Relaxed structures from a DFT study of 3C-SiC (F-43m) with Ge on 3.12% of the Si sites (1.5×10²¹ cm⁻³); periodic array of neutral dopants, at the undoped r2SCAN lattice

They can include metastable forms, forms that only their symmetry keeps from distorting, and reference structures, such as a clean host or a free molecule. Many lattices were held, and may come from another functional.

A doped cell (32 C, 1 Ge and 31 Si atoms), relaxed in r2SCAN on the undoped crystal's lattice:
64
Lattice="8.7134 0 0 0 8.7134 0 0 0 8.7134" pbc="T T T"
Si 2.186 2.19 0
Si 6.522 6.526 0.001
C 1.128 1.131 1.128
C 5.445 1.091 1.088
C 3.271 3.274 1.088
C 7.622 3.268 1.088
C 1.087 5.447 1.088
C 5.438 5.441 1.088
C 3.265 7.625 1.088
C 7.582 7.584 1.128
Si 2.187 0.004 2.187
Si 0.001 2.189 2.187
Si 4.355 2.181 2.177
Si 2.177 4.358 2.178
Si 6.531 4.357 2.178
Si 4.354 6.535 2.178
Si 8.709 6.525 2.187
Si 6.523 8.712 2.187
C 3.271 1.092 3.271
C 7.622 1.09 3.265
C 1.088 3.274 3.271
C 5.443 3.269 3.266
C 3.265 5.447 3.265
C 7.62 5.441 3.271
C 1.087 7.625 3.265
C 5.438 7.624 3.272
Si 4.354 0.002 4.355
Si 8.711 0.001 4.355
Si 2.177 2.181 4.356
Si 6.532 2.181 4.353
Si 4.354 4.358 4.354
Si 8.711 4.358 4.355
Si 2.178 6.535 4.354
Si 6.532 6.535 4.356
C 1.087 1.091 5.445
C 5.439 1.092 5.438
C 3.266 3.269 5.444
C 7.62 3.274 5.438
C 1.088 5.441 5.438
C 5.443 5.447 5.444
C 3.271 7.625 5.438
C 7.622 7.625 5.445
Si 6.523 0.004 6.523
Si 4.353 2.181 6.532
Si 8.708 2.19 6.523
Si 2.177 4.357 6.532
Si 6.532 4.359 6.532
Si 0.001 6.526 6.523
Si 4.355 6.535 6.532
Si 2.187 8.712 6.523
C 3.265 1.091 7.623
C 7.582 1.131 7.582
C 1.087 3.268 7.622
C 5.438 3.274 7.621
C 3.271 5.442 7.62
C 7.622 5.448 7.622
C 1.128 7.585 7.582
C 5.444 7.625 7.622
Si 4.355 0.001 8.712
Ge 8.712 0.001 8.712
Si 6.523 2.19 8.708
Si 4.354 4.358 8.71
Si 8.711 4.358 8.711
Si 2.187 6.526 8.709
